Computed properties of Pt2Ge3SeTe4 (Imm2)

This crystal was built from Sn2Ge3SeTe4 (Imm2; itself made from GeTe by substitution) by replacing Sn by Pt.

The geometry is from r2SCAN (500 eV cutoff) under symmetry constraints. Values from the hybrid HSE06, PBEsol and the machine-learned potential PET-OMat-S follow a separate relaxation.

Computing times, on virtual CPUs of a shared Intel Xeon server
Method | k-points | One run
r2SCAN | 7×7×7 | 4.3 min on 2 CPUs
PBEsol | 7×7×7 | 3.3 min on 1 CPU
HSE06 | 7×7×7 | 3.3 min on 16 CPUs
PET-OMat-S | n/a | under 1 s on 1 CPU
One run is the wall time to compute the 10-atom cell from scratch, at fixed geometry with those k-points, plus any analysis of its bands, orbitals and charges, which differs between methods.

A machine-learned potential finds that this structure, once disturbed, distorts and gains at least 13 meV per atom. HSE06 tends to make a metal's bands too wide and its moments too large, so a GGA is often nearer to measurement. The density of states is a broadened average over interpolated bands, and can be 20% or more from the value at the Fermi level itself.

data_Pt2Ge3SeTe4
_symmetry_space_group_name_H-M 'Imm2'
_symmetry_Int_Tables_number 44
_cell_length_a 4.02
_cell_length_b 5.667
_cell_length_c 20.265
_cell_angle_alpha 90
_cell_angle_beta 90
_cell_angle_gamma 90
loop_
_atom_site_label
_atom_site_fract_x
_atom_site_fract_y
_atom_site_fract_z
Ge1 0 0 0.9988
Ge2 0 0 0.7895
Ge3 0 0 0.5947
Se1 0 0.5 0.2053
Pt1 0 0 0.3963
Pt2 0 0 0.2048
Te1 0.5 0 0.2984
Te2 0.5 0 0.1155
Te3 0 0.5 0.4016
Te4 0.5 0 0.495

Property | r2SCAN | HSE06 | PBEsol | PET-OMat-S
Formation energy (eV/atom) | −0.054 | −0.091 | −0.108 | −0.106
Volume per atom (Å³) | 23.08 | 22.91 | 22.29 | 23.65
Bulk modulus (GPa) | n/a | n/a | 81 | n/a
Density of states at E_F (states/eV per atom) | 0.40 | 0.31 | 0.43 | n/a
Shear modulus (GPa) | n/a | n/a | 33 | n/a
Debye temperature from elasticity (K) | n/a | n/a | 229 | n/a
Highest phonon at Γ (cm⁻¹) | 176 | n/a | 156 | 163

It has no band gap in r2SCAN. It has none in HSE06 either.

At 0 K, r2SCAN finds no imaginary vibration at the zone centre, though PET-OMat-S finds a vibration that is very soft or unstable.